Crystal record: Nd2Se3 (P-3m1)

Nd2Se3 was modelled from Nd2O3 (P-3m1) by replacing O by Se.

How was it computed?
The geometry is from PBEsol (VASP, 520 eV cutoff) under symmetry constraints. Single-point runs followed with all-electron PW91 (FLEUR). Values from the machine-learned potential SevenNet-0 follow a separate relaxation.

Computing times, on virtual CPUs of a shared server
Method | k-points | One run
PBEsol (VASP) | 9×9×5 | not given
PW91 (FLEUR) | 9×9×5 | 8.1 min on 8 CPUs
SevenNet-0 | n/a | under 1 s on 1 CPU
One run is the wall time to compute the 5-atom cell from scratch, at fixed geometry with those k-points, plus any analysis of its bands, orbitals and charges, which differs between methods.

The density of states is a broadened average over interpolated bands, and can be 20% or more from the value at the Fermi level itself. PBEsol: Without U the 4f levels lie too near the Fermi level. PW91: The open 4f shell is treated as ordinary bands, which puts it at or too near the Fermi level, so gaps aren't realistic. The spins were started parallel, and another order may lie lower.

Where are the atoms?
The crystal is trigonal (P-3m1). Its primitive cell in fractional coordinates:
a, b, c = 4.644, 4.644, 7.233 Å; α, β, γ = 90°, 90°, 120°
Se 0.6667 0.3333 0.3545
Se 0.3333 0.6667 0.6455
Se 0 0 0
Nd 0.6667 0.3333 0.7706
Nd 0.3333 0.6667 0.2294

What does the calculation predict?
Property | Method and value
Formation energy (eV/atom) | PBEsol gives −1.722, SevenNet-0 gives −1.820
Spin moment per atom (μB) | PBEsol gives 1.20, PW91 gives 1.20
Volume per atom (Å³) | PBEsol gives 27.02, SevenNet-0 gives 28.88
Bulk modulus (GPa) | SevenNet-0 gives 49
Density of states at E_F (states/eV per atom) | PBEsol gives 3.45, PW91 gives 5.81

It has no band gap in PBEsol, and the states at the Fermi level are mainly Nd f.

What is known of its stability?
At 0 K, SevenNet-0 finds no imaginary vibration in a supercell of 40 atoms.